Relaxed structures: TiTaSn4

In TiTaSn4, one Ti atom in 4 was replaced by Nb, Mo or Hf. All runs used one cell of 24 atoms, in which the atoms and the lattice relaxed.

TiTaSn4 (I4/mcm), relaxed in r2SCAN:
{"group": "I4/mcm", "cell": {"a": 6.934, "c": 11.259}, "sites": [["Sn", "16l", 0.1563, 0.3437, 0.1334], ["Ta", "4a", 0, 0, 0.25], ["Ti", "4c", 0, 0, 0]]}

TiTaSn4 (I4/mcm), relaxed in PBEsol:
{"group": "I4/mcm", "cell": {"a": 6.859, "c": 11.225}, "sites": [["Sn", "16l", 0.158, 0.342, 0.1325], ["Ta", "4a", 0, 0, 0.25], ["Ti", "4c", 0, 0, 0]]}

TiTaSn4 (I4/mcm), relaxed in HSE06:
{"group": "I4/mcm", "cell": {"a": 6.887, "c": 11.304}, "sites": [["Sn", "16l", 0.1577, 0.3423, 0.132], ["Ta", "4a", 0, 0, 0.25], ["Ti", "4c", 0, 0, 0]]}

Nb substituting for Ti in TiTaSn4 (I4/mcm), 1 in 4, relaxed in r2SCAN:
{"group": "P4/m", "cell": {"a": 6.922, "c": 11.309}, "sites": [["Nb", "1a", 0, 0, 0], ["Sn", "8l", 0.1556, 0.344, 0.1328], ["Sn", "8l", 0.1565, 0.6559, 0.3676], ["Ta", "2g", 0, 0, 0.2509], ["Ta", "2h", 0.5, 0.5, 0.2495], ["Ti", "1b", 0, 0, 0.5], ["Ti", "1c", 0.5, 0.5, 0], ["Ti", "1d", 0.5, 0.5, 0.5]]}

Nb substituting for Ti in TiTaSn4 (I4/mcm), 1 in 4, relaxed in PBEsol:
{"group": "P4/m", "cell": {"a": 6.852, "c": 11.265}, "sites": [["Nb", "1a", 0, 0, 0], ["Sn", "8l", 0.1568, 0.343, 0.1321], ["Sn", "8l", 0.1586, 0.6581, 0.3681], ["Ta", "2g", 0, 0, 0.2507], ["Ta", "2h", 0.5, 0.5, 0.2495], ["Ti", "1b", 0, 0, 0.5], ["Ti", "1c", 0.5, 0.5, 0], ["Ti", "1d", 0.5, 0.5, 0.5]]}

Nb substituting for Ti in TiTaSn4 (I4/mcm), 1 in 4, relaxed in HSE06:
{"group": "P4/m", "cell": {"a": 6.889, "c": 11.308}, "sites": [["Nb", "1a", 0, 0, 0], ["Sn", "8l", 0.1557, 0.3438, 0.1322], ["Sn", "8l", 0.1573, 0.6567, 0.3681], ["Ta", "2g", 0, 0, 0.251], ["Ta", "2h", 0.5, 0.5, 0.2494], ["Ti", "1b", 0, 0, 0.5], ["Ti", "1c", 0.5, 0.5, 0], ["Ti", "1d", 0.5, 0.5, 0.5]]}

Mo substituting for Ti in TiTaSn4 (I4/mcm), 1 in 4, relaxed in r2SCAN:
{"group": "P4/m", "cell": {"a": 6.898, "c": 11.281}, "sites": [["Mo", "1a", 0, 0, 0], ["Sn", "8l", 0.1536, 0.3419, 0.1303], ["Sn", "8l", 0.1563, 0.6567, 0.3675], ["Ta", "2g", 0, 0, 0.2485], ["Ta", "2h", 0.5, 0.5, 0.2487], ["Ti", "1b", 0, 0, 0.5], ["Ti", "1c", 0.5, 0.5, 0], ["Ti", "1d", 0.5, 0.5, 0.5]]}

Mo substituting for Ti in TiTaSn4 (I4/mcm), 1 in 4, relaxed in PBEsol:
{"group": "P4/m", "cell": {"a": 6.826, "c": 11.243}, "sites": [["Mo", "1a", 0, 0, 0], ["Sn", "8l", 0.1546, 0.3416, 0.13], ["Sn", "8l", 0.1577, 0.6583, 0.368], ["Ta", "2g", 0, 0, 0.2484], ["Ta", "2h", 0.5, 0.5, 0.2486], ["Ti", "1b", 0, 0, 0.5], ["Ti", "1c", 0.5, 0.5, 0], ["Ti", "1d", 0.5, 0.5, 0.5]]}

Mo substituting for Ti in TiTaSn4 (I4/mcm), 1 in 4, relaxed in HSE06:
{"group": "P4/m", "cell": {"a": 6.872, "c": 11.259}, "sites": [["Mo", "1a", 0, 0, 0], ["Sn", "8l", 0.1535, 0.3415, 0.1298], ["Sn", "8l", 0.1576, 0.6578, 0.3676], ["Ta", "2g", 0, 0, 0.2486], ["Ta", "2h", 0.5, 0.5, 0.2485], ["Ti", "1b", 0, 0, 0.5], ["Ti", "1c", 0.5, 0.5, 0], ["Ti", "1d", 0.5, 0.5, 0.5]]}

Hf substituting for Ti in TiTaSn4 (I4/mcm), 1 in 4, relaxed in r2SCAN:
{"group": "P4/m", "cell": {"a": 6.962, "c": 11.303}, "sites": [["Hf", "1a", 0, 0, 0], ["Sn", "8l", 0.157, 0.3481, 0.1357], ["Sn", "8l", 0.1573, 0.656, 0.367], ["Ta", "2g", 0, 0, 0.2537], ["Ta", "2h", 0.5, 0.5, 0.2507], ["Ti", "1b", 0, 0, 0.5], ["Ti", "1c", 0.5, 0.5, 0], ["Ti", "1d", 0.5, 0.5, 0.5]]}

Hf substituting for Ti in TiTaSn4 (I4/mcm), 1 in 4, relaxed in PBEsol:
{"group": "P4/m", "cell": {"a": 6.889, "c": 11.263}, "sites": [["Hf", "1a", 0, 0, 0], ["Sn", "8l", 0.1583, 0.3469, 0.135], ["Sn", "8l", 0.1595, 0.6584, 0.3678], ["Ta", "2g", 0, 0, 0.2534], ["Ta", "2h", 0.5, 0.5, 0.2508], ["Ti", "1b", 0, 0, 0.5], ["Ti", "1c", 0.5, 0.5, 0], ["Ti", "1d", 0.5, 0.5, 0.5]]}

Hf substituting for Ti in TiTaSn4 (I4/mcm), 1 in 4, relaxed in HSE06:
{"group": "P4/m", "cell": {"a": 6.919, "c": 11.345}, "sites": [["Hf", "1a", 0, 0, 0], ["Sn", "8l", 0.1562, 0.3495, 0.1348], ["Sn", "8l", 0.1616, 0.6603, 0.3683], ["Ta", "2g", 0, 0, 0.2541], ["Ta", "2h", 0.5, 0.5, 0.2506], ["Ti", "1b", 0, 0, 0.5], ["Ti", "1c", 0.5, 0.5, 0], ["Ti", "1d", 0.5, 0.5, 0.5]]}
